Relaxed structures: Hf5Se7Te3

One point defect at a time was put into Hf5Se7Te3: Te vacancy (site 1 of 3); Te vacancy (site 3 of 3). The perfect cell has 45 atoms. Its lattice was held, and the atoms relaxed.

Hf5Se7Te3 (P3m1), relaxed in r2SCAN+D3(BJ):
{"group": "P3m1", "cell": {"a": 3.805, "c": 32.018}, "sites": [["Hf", "1b", "1/3", "2/3", 0.0043], ["Hf", "1b", "1/3", "2/3", 0.1951], ["Hf", "1b", "1/3", "2/3", 0.4023], ["Hf", "1b", "1/3", "2/3", 0.5948], ["Hf", "1b", "1/3", "2/3", 0.7996], ["Se", "1a", 0, 0, 0.0522], ["Se", "1a", 0, 0, 0.4502], ["Se", "1a", 0, 0, 0.6428], ["Se", "1c", "2/3", "1/3", 0.1487], ["Se", "1c", "2/3", "1/3", 0.3543], ["Se", "1c", "2/3", "1/3", 0.547], ["Se", "1c", "2/3", "1/3", 0.9563], ["Te", "1a", 0, 0, 0.2531], ["Te", "1a", 0, 0, 0.8563], ["Te", "1c", "2/3", "1/3", 0.7429]]}

A neutral Te vacancy (site 1 of 3) in Hf5Se7Te3 (P3m1), 45-atom cell, relaxed in r2SCAN+D3(BJ):
{"group": "P31m", "cell": {"a": 6.591, "c": 32.018}, "sites": [["Hf", "3c", 0, 0.6241, 0.7969], ["Hf", "3c", 0, 0.6663, 0.5948], ["Hf", "3c", 0, 0.6666, 0.0045], ["Hf", "3c", 0, 0.6667, 0.1954], ["Hf", "3c", 0, 0.6667, 0.4024], ["Se", "1a", 0, 0, 0.0524], ["Se", "1a", 0, 0, 0.4503], ["Se", "1a", 0, 0, 0.6428], ["Se", "2b", "1/3", "2/3", 0.0523], ["Se", "2b", "1/3", "2/3", 0.4503], ["Se", "2b", "1/3", "2/3", 0.6433], ["Se", "3c", 0, 0.3329, 0.9564], ["Se", "3c", 0, 0.3333, 0.149], ["Se", "3c", 0, "1/3", 0.3544], ["Se", "3c", 0, 0.3333, 0.5471], ["Te", "1a", 0, 0, 0.2533], ["Te", "2b", "1/3", "2/3", 0.2533], ["Te", "2b", "1/3", "2/3", 0.8576], ["Te", "3c", 0, 0.3127, 0.7423]]}

A neutral Te vacancy (site 1 of 3) in Hf5Se7Te3 (P3m1), 45-atom cell, relaxed in rVV10:
{"group": "P31m", "cell": {"a": 6.658, "c": 32.033}, "sites": [["Hf", "3c", 0, 0.6251, 0.7973], ["Hf", "3c", 0, 0.6662, 0.5947], ["Hf", "3c", 0, 0.6665, 0.0044], ["Hf", "3c", 0, 0.6667, 0.4026], ["Hf", "3c", 0, 0.6667, 0.1952], ["Se", "1a", 0, 0, 0.0533], ["Se", "1a", 0, 0, 0.4515], ["Se", "1a", 0, 0, 0.6437], ["Se", "2b", "1/3", "2/3", 0.0532], ["Se", "2b", "1/3", "2/3", 0.4515], ["Se", "2b", "1/3", "2/3", 0.6442], ["Se", "3c", 0, 0.3327, 0.9552], ["Se", "3c", 0, 0.3333, 0.546], ["Se", "3c", 0, 0.3333, 0.1478], ["Se", "3c", 0, 0.3333, 0.3535], ["Te", "1a", 0, 0, 0.2543], ["Te", "2b", "1/3", "2/3", 0.2543], ["Te", "2b", "1/3", "2/3", 0.859], ["Te", "3c", 0, 0.3139, 0.7415]]}

A neutral Te vacancy (site 3 of 3) in Hf5Se7Te3 (P3m1), 45-atom cell, relaxed in r2SCAN+D3(BJ):
{"group": "P31m", "cell": {"a": 6.591, "c": 32.018}, "sites": [["Hf", "3c", 0, 0.6166, 0.1933], ["Hf", "3c", 0, 0.6663, 0.0043], ["Hf", "3c", 0, 0.6666, 0.4024], ["Hf", "3c", 0, 0.6667, 0.7995], ["Hf", "3c", 0, 0.6667, 0.5947], ["Se", "1a", 0, 0, 0.0521], ["Se", "1a", 0, 0, 0.4501], ["Se", "1a", 0, 0, 0.6427], ["Se", "2b", "1/3", "2/3", 0.0525], ["Se", "2b", "1/3", "2/3", 0.4501], ["Se", "2b", "1/3", "2/3", 0.6427], ["Se", "3c", 0, 0.3015, 0.1495], ["Se", "3c", 0, 0.3329, 0.3541], ["Se", "3c", 0, 0.3333, 0.9564], ["Se", "3c", 0, 0.3333, 0.5468], ["Te", "1a", 0, 0, 0.8562], ["Te", "2b", "1/3", "2/3", 0.2551], ["Te", "2b", "1/3", "2/3", 0.8562], ["Te", "3c", 0, 0.3333, 0.7428]]}

A neutral Te vacancy (site 3 of 3) in Hf5Se7Te3 (P3m1), 45-atom cell, relaxed in rVV10:
{"group": "P31m", "cell": {"a": 6.658, "c": 32.033}, "sites": [["Hf", "3c", 0, 0.6168, 0.1937], ["Hf", "3c", 0, 0.6661, 0.0045], ["Hf", "3c", 0, 0.6665, 0.4023], ["Hf", "3c", 0, 0.6667, 0.7995], ["Hf", "3c", 0, 0.6667, 0.5944], ["Se", "1a", 0, 0, 0.0532], ["Se", "1a", 0, 0, 0.451], ["Se", "1a", 0, 0, 0.6435], ["Se", "2b", "1/3", "2/3", 0.0537], ["Se", "2b", "1/3", "2/3", 0.451], ["Se", "2b", "1/3", "2/3", 0.6435], ["Se", "3c", 0, 0.3023, 0.1487], ["Se", "3c", 0, 0.3327, 0.3531], ["Se", "3c", 0, 0.3333, 0.9556], ["Se", "3c", 0, 0.3333, 0.5455], ["Te", "1a", 0, 0, 0.8573], ["Te", "2b", "1/3", "2/3", 0.2566], ["Te", "2b", "1/3", "2/3", 0.8573], ["Te", "3c", 0, 0.3333, 0.7416]]}
